Crystal record: Sr3In2O3S3 (Imm2)

Sr3In2O3S3 was built from Sr3Al2O3S3 (Imm2; itself made from Sr3Fe2O6 by substitution) by replacing Al by In.

PBEsol: plane-wave DFT (VASP), gave the structure
mBJ: DFT with a model potential (VASP), at the PBEsol geometry
MACE-MPA-0: machine-learned potential, relaxed for itself

Computing times, on virtual CPUs of a shared server
Method | k-points | One run
PBEsol (VASP) | 7×7×7 | 3.7 min on 4 CPUs
mBJ (VASP) | 7×7×7 | 5.3 min on 8 CPUs
MACE-MPA-0 | n/a | under 1 s on 1 CPU
One run is the wall time to compute the 11-atom cell from scratch, at fixed geometry with those k-points, plus any analysis of its bands, orbitals and charges, which differs between methods.

A machine-learned potential finds that this structure, once disturbed, distorts and gains at least 97 meV per atom. The formation energy's elemental references include the S8 molecule.

The crystal is orthorhombic (Imm2). Its primitive cell in POSCAR format:
Sr3In2O3S3
1.0
0 -3.9695 0
-4.7997 0 0
2.3998 -1.9848 -12.201
O In S Sr
3 2 3 3
Direct
0.7981 0.2019 0.4037
0.8772 0.6228 0.2455
0.5625 0.9375 0.8749
0.8817 0.1183 0.2366
0.0996 0.9004 0.8008
0.2029 0.7971 0.5943
0.4401 0.0599 0.1198
0.0985 0.4015 0.803
0.7038 0.2962 0.5925
0.3222 0.6778 0.3557
0.5134 0.4866 0.9732

Band gap (eV): PBEsol gives 1.11, mBJ gives 2.56
Formation energy (eV/atom): PBEsol gives −1.693, MACE-MPA-0 gives −1.709
Volume per atom (Å³): PBEsol gives 21.13, MACE-MPA-0 gives 22.10
Harmonic-mean electron mass (m_e): PBEsol gives 0.299, mBJ gives 0.461

In PBEsol the gap is indirect; the valence edge is mainly O p.

At 0 K, MACE-MPA-0 finds it unstable, with imaginary vibration at the zone centre (down to 166i cm⁻¹).